Relaxed structures: VN

In VN at 9 GPa, every V atom was replaced by Sc, Zr, Nb or Hf. Each began in the structure of VN, and the atoms and the lattice relaxed at 9 GPa within its symmetry.

ScN (Fm-3m), at 9 GPa, relaxed in PBEsol (Quantum ESPRESSO):
{"group": "Fm-3m", "cell": {"a": 4.408}, "sites": [["N", "4b", 0, 0, 0.5], ["Sc", "4a", 0, 0, 0]]}

HfN (Fm-3m), at 9 GPa, relaxed in PBEsol (Quantum ESPRESSO):
{"group": "Fm-3m", "cell": {"a": 4.453}, "sites": [["Hf", "4a", 0, 0, 0], ["N", "4b", 0, 0, 0.5]]}
